K2FeF5 (C2/m)

The starting structure is Materials Project mp-1205367.

Method
VASP relaxed the atoms and the lattice in PBE+U, with PBE PAW potentials (F, K_sv, Fe_pv), a 520 eV cutoff, Gaussian smearing of 0.05 eV, U = 5.3 eV on Fe d and 4×4×4 k-points along the computed cell's own vectors. r2SCAN was run once at that geometry, with no U, from the same starting spins. The spins are collinear and spin–orbit coupling is left out, so no moment has an orbital part. An atom's moment is the part within a sphere round it, so the atoms' moments needn't add up to the cell's. In a test, such moments on V to Ni lay typically 0.2 to 0.4 μB from measured ordered moments. In a test, a search of spin orders like the one below ended with antiparallel spins for three in four known antiferromagnets, and with parallel ones for seven in eight ferromagnets.

Computing times, on virtual CPUs of a shared server
Method | k-points | Work | Runs | Total CPU time
PBE+U (VASP) | 4×4×4 | 1 cell of 16 atoms, relaxed | 6 | 2.1 h
r2SCAN (VASP) | 4×4×4 | 1 cell of 16 atoms, fixed geometry | 1 | 74 min
A total includes any relaxation, mostly from another method's geometry, and further runs for band edges, spin states, other properties or references, whose cells and meshes can differ.

The PBE+U formation energy is against the pure elements, each relaxed by the same method but with no U on Fe. It includes the fitted corrections of Wang et al. (2021) that the Materials Project uses: −0.462 eV for each F and −2.256 eV for each Fe. In a test on known compounds, such values lay typically 0.05 eV per atom from measured enthalpies, and over 0.18 in one case of ten. It doesn't show whether the crystal is stable against other compounds.

Results
Net spin moment of the 16-atom cell: PBE+U gives 0.00 μB, r2SCAN gives 0.00 μB
Formation energy: PBE+U gives −2.933 eV/atom
Volume: PBE+U gives 15.89 Å³ per atom

In PBE+U the state given has antiparallel spins that cancel, and a gap at the computed k-points. Its spins started with sizes of 5 μB on Fe. The crystal was first relaxed from a start with parallel spins, and one other pattern of signs was then tried at that geometry. That lay 31 meV per atom of Fe below the first state, so it was relaxed in its turn and is the one given. The first had parallel spins, with a net moment of 10.00 μB for this cell. An order that wasn't tried may lie lower. The relaxation kept the symmetry of the atoms and their starting spins. Any distortions of under 0.02 Å were then averaged out.

Structure
The crystal is monoclinic (C2/m). Its 16-atom cell in POSCAR format:
K2FeF5
1.0
6.6313 -2.9117 0.0076
6.6313 2.9117 0.0076
-3.5021 0 6.58
F K Fe
10 4 2
Direct
0.5 0 0.5
0 0.5 0.5
0.9422 0.9422 0.6708
0.0578 0.0578 0.3292
0.6556 0.6556 0.6877
0.3444 0.3444 0.3123
0.6213 0.0998 0.9167
0.0998 0.6213 0.9167
0.3787 0.9002 0.0833
0.9002 0.3787 0.0833
0.526 0.526 0.2509
0.474 0.474 0.7491
0.8344 0.8344 0.2258
0.1656 0.1656 0.7742
0.81 0.81 0.716
0.19 0.19 0.284

Spin moments in μB, in the same order of atoms:
PBE+U: 0.00 0.00 0.09 −0.09 0.08 −0.08 0.10 0.10 −0.10 −0.10 0.00 0.00 0.00 0.00 4.40 −4.40
r2SCAN: 0.00 0.00 0.12 −0.12 0.10 −0.10 0.13 0.13 −0.13 −0.13 0.00 0.00 0.00 0.00 4.25 −4.25